Trigonal K2Ni4O7 from first principles

The starting structure is that of Rb2In4O7 (P-31m), with In replaced by Ni, and Rb replaced by K.

Method
VASP relaxed the atoms and the lattice in PBE+U, with PBE PAW potentials (O, K_sv, Ni_pv), a 520 eV cutoff, Gaussian smearing of 0.05 eV, U = 6.2 eV on Ni d and 5×5×2 k-points along the computed cell's own vectors. r2SCAN was run once at that geometry, with no U, from the same starting spins. The spins are collinear and spin–orbit coupling is left out, so no moment has an orbital part. An atom's moment is the part within a sphere round it, so the atoms' moments needn't add up to the cell's. In a test, such moments on V to Ni lay typically 0.2 to 0.4 μB from measured ordered moments. In a test, a search of spin orders like the one below ended with antiparallel spins for three in four known antiferromagnets, and with parallel ones for seven in eight ferromagnets.

Computing times, on virtual CPUs of a shared server
Method | k-points | Work | Runs | Total CPU time
PBE+U (VASP) | 5×5×2 | 1 cell of 26 atoms, relaxed | 21 | 30 h
r2SCAN (VASP) | 5×5×2 | 1 cell of 26 atoms, fixed geometry | 1 | 5.5 h
A total includes any relaxation, mostly from another method's geometry, and further runs for band edges, spin states, other properties or references, whose cells and meshes can differ.

In a metal, r2SCAN tends to overstate moments. The PBE+U formation energy is against the pure elements, each relaxed by the same method but with no U on Ni. It includes the fitted corrections of Wang et al. (2021) that the Materials Project uses: −0.687 eV for each O and −2.541 eV for each Ni. In a test on known compounds, such values lay typically 0.05 eV per atom from measured enthalpies, and over 0.18 in one case of ten. It doesn't show whether the crystal is stable against other compounds.

Structure
The crystal is trigonal (P-31m). Its 26-atom cell in POSCAR format:
K2Ni4O7
1.0
5.1541 0 0
-2.5771 4.4636 0
0 0 13.5497
O K Ni
14 4 8
Direct
0.3527 0 0.3318
0.6473 0.6473 0.3318
0.3527 0.3527 0.1682
0 0.6473 0.1682
0 0.3527 0.3318
0 0 0
0.6473 0 0.1682
0.3527 0 0.8318
0.6473 0.6473 0.8318
0.3527 0.3527 0.6682
0 0.6473 0.6682
0 0.3527 0.8318
0 0 0.5
0.6473 0 0.6682
0.3333 0.6667 0
0.6667 0.3333 0
0.3333 0.6667 0.5
0.6667 0.3333 0.5
0 0 0.3634
0.6667 0.3333 0.25
0 0 0.1366
0.3333 0.6667 0.25
0 0 0.8634
0.6667 0.3333 0.75
0 0 0.6366
0.3333 0.6667 0.75

Spin moments in μB, in the same order of atoms:
PBE+U: 0.32 0.32 0.32 0.32 0.32 0.00 0.32 −0.32 −0.32 −0.32 −0.32 −0.32 0.00 −0.32 0.00 0.00 0.00 0.00 1.98 −1.41 1.98 −1.41 −1.98 1.41 −1.98 1.41
r2SCAN: 0.22 0.22 0.22 0.22 0.22 0.00 0.22 −0.22 −0.22 −0.22 −0.22 −0.22 0.00 −0.22 0.00 0.00 0.00 0.00 1.74 −0.92 1.74 −0.92 −1.74 0.92 −1.74 0.92

Results
Property | Method and value
Net spin moment of the 26-atom cell | PBE+U gives 0.00 μB, r2SCAN gives 0.00 μB
Formation energy | PBE+U gives −1.094 eV/atom
Volume | PBE+U gives 11.99 Å³ per atom

In PBE+U the state given has antiparallel spins that cancel, and no gap or one of under 0.1 eV. Its spins started with sizes of 3 μB on Ni. The cell was doubled to hold this order. The crystal was first relaxed from a start with parallel spins, and two other patterns of signs were then tried at that geometry. The lower lay 116 meV per atom of Ni below the first state, so it was relaxed in its turn and is the one given. The first had parallel spins, with a net moment of 16.00 μB for this cell. An order that wasn't tried may lie lower. The relaxation kept the symmetry of the atoms and their starting spins. Any distortions of under 0.02 Å were then averaged out.